Relaxed structures: AgInSTe

In AgInSTe, a fraction x of the S atoms was replaced by Se. Every composition used one cell of 8 atoms with 2 of these sites, and the atoms and the lattice relaxed.

AgInSTe (Cc), relaxed in LDA (GPAW):
{"group": "Cc", "cell": {"a": 8.509, "b": 8.518, "c": 7.238, "beta": 124.79}, "sites": [["Ag", "4a", 0.4997, 0.3494, 0.5005], ["In", "4a", 0.4633, 0.1125, 0.0007], ["S", "4a", 0.3512, 0.121, 0.2501], ["Te", "4a", 0.3575, 0.3833, 0.7509]]}

Ag2In2SeSTe2 (P1), relaxed in PBEsol (our DFT code):
8
Lattice="4.3553 -4.3567 -0.0004 4.3755 4.3769 -0.0259 -4.2298 -0.0272 6.0959" pbc="T T T"
Se 4.645 -1.077 1.513
Te 0.194 -1.009 1.509
In 2.529 -0.98 3.041
Ag 2.385 3.061 3.109
S 2.443 1.036 4.544
Te -1.926 1.041 4.568
Ag 0.085 -3.146 6.013
In 0.44 1.011 6.06

Ag2In2SeSTe2 (P1), relaxed in r2SCAN (our DFT code):
8
Lattice="4.4103 -4.4175 0.0034 4.4406 4.4478 -0.0211 -4.282 -0.0316 6.1124" pbc="T T T"
Se 4.683 -1.051 1.531
Te 0.226 -1.046 1.504
In 2.559 -0.996 3.054
Ag 2.437 3.103 3.125
S 2.452 1.017 4.567
Te -1.92 1.077 4.576
Ag 0.091 -3.177 6.03
In 0.446 1.027 6.083

Ag2In2SeSTe2 (P1), relaxed in LDA (GPAW):
8
Lattice="4.2949 -4.2968 -0.0042 4.3117 4.3135 -0.029 -4.1747 -0.025 6.0305" pbc="T T T"
Se 4.579 -1.074 1.489
Te 0.181 -0.995 1.496
In 2.49 -0.963 3.005
Ag 2.346 3.03 3.069
Te -1.91 1.026 4.517
S 2.41 1.035 4.491
Ag 0.09 -3.12 5.946
In 0.429 0.997 5.991

AgInSeTe (Cc), relaxed in LDA (GPAW):
{"group": "Cc", "cell": {"a": 8.709, "b": 8.709, "c": 7.436, "beta": 125.09}, "sites": [["Ag", "4a", 0.4906, 0.3648, 0.4999], ["In", "4a", 0.4704, 0.1159, 0.001], ["Se", "4a", 0.3525, 0.126, 0.2513], ["Te", "4a", 0.3583, 0.3798, 0.7499]]}
